Crystal record: La2CoIr3B4C2 (C222)

La2CoIr3B4C2 was derived from CeIr2B2C (I4/mmm) by replacing 25% of the Ir by Co in an ordered pattern, then replacing Ce by La.

How was it computed?
Structure relaxed by r2SCAN in the program VASP. Relaxed separately: PBEsol (VASP) and the machine-learned potential SevenNet-l3i5.

Computing times, on virtual CPUs of a shared Intel Xeon server
Method | k-points | One run
r2SCAN (VASP) | 6×6×6 | not given
r2SCAN (GPAW) | 6×6×6 | 7.3 min on 8 CPUs
PBEsol (VASP) | 6×6×6 | not given
TPSS (VASP) | 6×6×6 | not given
r2SCAN-L (VASP) | 6×6×6 | not given
SevenNet-l3i5 | n/a | under 1 s on 1 CPU
One run is the wall time to compute the 12-atom cell from scratch, at fixed geometry with those k-points, plus any analysis of its bands, orbitals and charges, which differs between methods.

The properties listed below are for a state with no moment on Co. The formation energy's elemental references include diamond-cubic C. The density of states is a broadened average over interpolated bands, and can be 20% or more from the value at the Fermi level itself.

Where are the atoms?
The crystal is orthorhombic, C222 (No. 21), with a = 5.417 Å, b = 10.449 Å, c = 5.418 Å. Its sites are B 8l (0.248, 0.1048, 0.255); C 4k (1/4, 1/4, 0.256); La 4k (1/4, 3/4, 0.248); Co 2d (0, 0, 1/2); Ir 2b (0, 1/2, 0), 2c (0, 1/2, 1/2), 2a (0, 0, 0).

What does the calculation predict?
Property | Method and value
Formation energy (eV/atom) | r2SCAN gives −0.587, PBEsol gives −0.530, SevenNet-l3i5 gives −0.547
Volume per atom (Å³) | r2SCAN gives 12.78, PBEsol gives 12.52, SevenNet-l3i5 gives 12.92
Bulk modulus (GPa) | SevenNet-l3i5 gives 215
Density of states within 0.4 eV of E_F (states/eV per atom) | r2SCAN gives 0.54, PBEsol gives 0.55

It has no band gap in r2SCAN, and the states at the Fermi level are mainly Ir d and Co d.

What is known of its stability?
At 0 K, SevenNet-l3i5 finds no imaginary vibration in a supercell of 48 atoms.